Magnetic moments of Mn3PdSb12 (P-1)

The starting structure is that of Co3NiSb12 (R-3), with Co replaced by Mn, and Ni replaced by Pd.

VASP relaxed the atoms and the lattice in PBE, with PBE PAW potentials (Mn_pv, Pd, Sb), a 520 eV cutoff, Gaussian smearing of 0.1 eV and 4×4×4 k-points along the computed cell's own vectors. The spins are collinear and spin–orbit coupling is left out, so no moment has an orbital part. An atom's moment is the part within a sphere round it, so the atoms' moments needn't add up to the cell's. In a test, such moments on V to Ni lay typically 0.2 to 0.4 μB from measured ordered moments. In a test, a search of spin orders like the one below ended with antiparallel spins for three in four known antiferromagnets, and with parallel ones for seven in eight ferromagnets.

Computing times, on virtual CPUs of a shared server
Method | k-points | Work | Runs | Total CPU time
PBE (VASP) | 4×4×4 | 1 cell of 16 atoms, relaxed | 5 | 2.9 h
A total includes any relaxation, mostly from another method's geometry, and further runs for band edges, spin states, other properties or references, whose cells and meshes can differ.

The relaxed crystal lies within 0.1 Å of the higher symmetry R-3. In a test of crystals so near a higher symmetry, about one in twenty had stopped over 1 meV per atom short of its minimum. The PBE formation energy is against the pure elements, each relaxed by the same method, and has no fitted corrections. In a test on known compounds, such values lay typically 0.05 eV per atom from measured enthalpies, and over 0.18 in one case of ten. It doesn't show whether the crystal is stable against other compounds.

Property | Method and value
Net spin moment of the 16-atom cell | PBE gives 1.91 μB
Formation energy | PBE gives −0.062 eV/atom
Volume | PBE gives 25.90 Å³ per atom

In PBE the state given has antiparallel spins that don't cancel, and no gap or one of under 0.1 eV. Its spins started with sizes of 4 μB on Mn. The crystal was first relaxed from a start with parallel spins, and one other pattern of signs was then tried at that geometry. That lay 10 meV per atom of Mn below the first state, so it was relaxed in its turn and is the one given. The first had parallel spins, with a net moment of 5.03 μB for this cell. An order that wasn't tried may lie lower. The relaxation kept the symmetry of the atoms and their starting spins. Any distortions of under 0.02 Å were then averaged out. The crystal started in the space group R-3 and ended in P-1. That change may belong to this one state at 0 K, and need not be seen in a sample.

The crystal is triclinic, P-1 (No. 2), with a = 8.131 Å, b = 8.133 Å, c = 8.135 Å, α = 109.5°, β = 109.4°, γ = 109.4°. These and the sites are of the conventional cell, and the computed one has 16 atoms.

Element | Site | Position | Spin moment in PBE (μB)
Mn | 1h | 1/2, 1/2, 1/2 | 2.29
Mn | 1b | 0, 0, 1/2 | 2.33
Mn | 1c | 0, 1/2, 0 | −2.44
Pd | 1d | 1/2, 0, 0 | −0.02
Sb | 2i | 0.3364, 0.1576, 0.4936 | −0.07
Sb | 2i | 0.3360, 0.8396, 0.1866 | 0.05
Sb | 2i | 0.1573, 0.4939, 0.3366 | 0.01
Sb | 2i | 0.8513, 0.1872, 0.3467 | −0.04
Sb | 2i | 0.1789, 0.3357, 0.8419 | 0.00
Sb | 2i | 0.4948, 0.3466, 0.1604 | −0.04